Ta4HfNb3C4 (P1)

This crystal was built from TaNbC (C2/m) by replacing 25% of the Nb by Hf in an ordered pattern.

Structure relaxed by PBEsol in a DFT program. Relaxed separately: the hybrid HSE06, the machine-learned potential SevenNet-l3i5 and r2SCAN.

Computing times, on virtual CPUs of a shared AMD EPYC server
Method | k-points | One run
PBEsol | 7×7×6 | 2.8 min on 1 CPU
r2SCAN | 7×7×6 | 98 s on 2 CPUs
HSE06 | 7×7×6 | 2.4 min on 8 CPUs
SevenNet-l3i5 | n/a | under 1 s on 1 CPU
One run is the wall time to compute the 12-atom cell from scratch, at fixed geometry with those k-points, plus any analysis of its bands, orbitals and charges, which differs between methods.

The formation energy's elemental references include diamond-cubic C. HSE06 tends to make a metal's bands too wide and its moments too large, so a GGA is often nearer to measurement. The density of states is a broadened average over interpolated bands, and can be 20% or more from the value at the Fermi level itself.

Property | PBEsol | HSE06 | SevenNet-l3i5 | r2SCAN
Formation energy (eV/atom) | −0.620 | −0.734 | −0.602 | −0.692
Volume per atom (Å³) | 13.93 | 14.08 | 14.42 | 14.19
Bulk modulus (GPa) | 239 | n/a | 224 | 239
Density of states within 0.4 eV of E_F (states/eV per atom) | 0.48 | 0.27 | n/a | 0.40
Shear modulus (GPa) | 85 | n/a | 87 | 121
Debye temperature from elasticity (K) | 366 | n/a | 373 | 436

It has no band gap in PBEsol, and the states at the Fermi level are mainly Ta d and Nb d. It has none in HSE06 either.

At 0 K, PBEsol finds no imaginary vibration at the zone centre.

The crystal is triclinic (P1). Its primitive cell in POSCAR format:
Ta4HfNb3C4
1.0
-3.0715 1.5612 -4.7675
-5.6395 -1.5477 -0.0143
-0.0092 6.224 -0.0008
C Hf Nb Ta
4 1 3 4
Direct
0.7454 0.7561 0.0025
0.7479 0.752 0.5012
0.2543 0.2469 0.4958
0.2556 0.2478 0.0005
0.9532 0.2849 0.834
0.9589 0.2929 0.3335
0.0418 0.7062 0.6658
0.0434 0.7116 0.1658
0.5394 0.2112 0.1689
0.5382 0.211 0.6662
0.4613 0.7889 0.3332
0.4606 0.7904 0.8325